Relaxed structures: Pa3Sb4

The amount of Zr in Pa3Sb4 was varied, by putting it in place of one Pa atom in cells of 28 and 14 atoms. In each cell the atoms and the lattice relaxed.

Zr substituting for Pa in Pa3Sb4 (I-43d), 8.33% Zr, relaxed in r2SCAN:
{"group": "P-4", "cell": {"a": 9.117, "c": 9.115}, "sites": [["Pa", "1c", 0.5, 0.5, 0], ["Pa", "2g", 0, 0.5, 0.7494], ["Pa", "4h", 0.1239, 0.2491, 0.1272], ["Pa", "4h", 0.2494, 0.6259, 0.3754], ["Sb", "4h", 0.0749, 0.3233, 0.4566], ["Sb", "4h", 0.0784, 0.1699, 0.7917], ["Sb", "4h", 0.1706, 0.5788, 0.0457], ["Sb", "4h", 0.3294, 0.5799, 0.7033], ["Zr", "1b", 0, 0, 0.5]]}

Zr substituting for Pa in Pa3Sb4 (I-43d), 8.33% Zr, relaxed in PBEsol:
{"group": "P-4", "cell": {"a": 9.0, "c": 8.991}, "sites": [["Pa", "1c", 0.5, 0.5, 0], ["Pa", "2g", 0, 0.5, 0.7497], ["Pa", "4h", 0.124, 0.249, 0.1262], ["Pa", "4h", 0.2492, 0.6247, 0.3753], ["Sb", "4h", 0.076, 0.3239, 0.4572], ["Sb", "4h", 0.0791, 0.169, 0.7899], ["Sb", "4h", 0.1698, 0.5795, 0.0451], ["Sb", "4h", 0.3298, 0.5803, 0.7043], ["Zr", "1b", 0, 0, 0.5]]}

Zr substituting for Pa in Pa3Sb4 (I-43d), 16.7% Zr, relaxed in r2SCAN:
{"group": "I-4", "cell": {"a": 9.089, "c": 9.085}, "sites": [["Pa", "2b", 0, 0, 0.5], ["Pa", "8g", 0.1243, 0.7501, 0.8763], ["Sb", "8g", 0.0746, 0.8236, 0.2068], ["Sb", "8g", 0.0792, 0.6695, 0.5422], ["Zr", "2c", 0, 0.5, 0.25]]}

Zr substituting for Pa in Pa3Sb4 (I-43d), 16.7% Zr, relaxed in PBEsol:
{"group": "I-4", "cell": {"a": 8.976, "c": 8.952}, "sites": [["Pa", "2c", 0, 0.5, 0.25], ["Pa", "8g", 0.1233, 0.7501, 0.6255], ["Sb", "8g", 0.0756, 0.6757, 0.9572], ["Sb", "8g", 0.0796, 0.8311, 0.2901], ["Zr", "2a", 0, 0, 0]]}
